SrYCoO4 (Cmcm)

This crystal was derived from SrYCoO4 (I4mm) by rearranging the Sr and Y atoms into a pattern of space group Amm2.

Structure relaxed by PBEsol in our DFT code. Also run on that structure: vdW-DF-cx (VASP). Relaxed separately: the machine-learned potential MACE-MPA-0.

Computing times, on virtual CPUs of a shared Intel Xeon (Granite Rapids) server
Method | k-points | One run
PBEsol (our DFT code) | 6×6×6 | 74 s on 2 CPUs
vdW-DF-cx (VASP) | 6×6×6 | not given
MACE-MPA-0 | n/a | under 1 s on 1 CPU
One run is the wall time to compute the 14-atom cell from scratch, at fixed geometry with those k-points, plus any analysis of its bands, orbitals and charges, which differs between methods.

A machine-learned potential finds that this structure, once disturbed, distorts and gains at least 27 meV per atom. The density of states is a broadened average over interpolated bands, and can be 20% or more from the value at the Fermi level itself. PBEsol often misses the gap of magnetic compounds like this one. Bulk SrYCoO4 (Amm2 order with 78% unlike pairs) was computed with parallel spins. At its relaxed geometry under PBEsol, the lower of two antiparallel starts ends within 15 meV per magnetic atom, so the true order is left open.

data_SrYCoO4
_symmetry_space_group_name_H-M 'Cmcm'
_symmetry_Int_Tables_number 63
_cell_length_a 5.239
_cell_length_b 11.835
_cell_length_c 5.28
_cell_angle_alpha 90
_cell_angle_beta 90
_cell_angle_gamma 90
loop_
_atom_site_label
_atom_site_fract_x
_atom_site_fract_y
_atom_site_fract_z
O1 0 0.5937 0.25
O2 0 0.0724 0.75
O3 0.25 0.25 0
Co1 0 0.2476 0.75
Sr1 0 0.3965 0.25
Y1 0 0.1172 0.25

At 0 K, MACE-MPA-0 finds it unstable, with imaginary vibration at the zone centre (down to 171i cm⁻¹). In PBEsol another ordering, of space group I4mm, lies 44 meV/atom lower.

Formation energy (eV/atom): PBEsol gives −2.460
Spin moment per atom (μB): PBEsol gives 0.12, vdW-DF-cx gives 0.06
Volume per atom (Å³): PBEsol gives 11.69, MACE-MPA-0 gives 12.63
Density of states within 0.4 eV of E_F (states/eV per atom): PBEsol gives 0.37, vdW-DF-cx gives 0.37

It has no band gap in PBEsol, and the states at the Fermi level are mainly Co d. The hybrid HSE06 in our DFT code has no result, as its electronic state failed the program's own checks.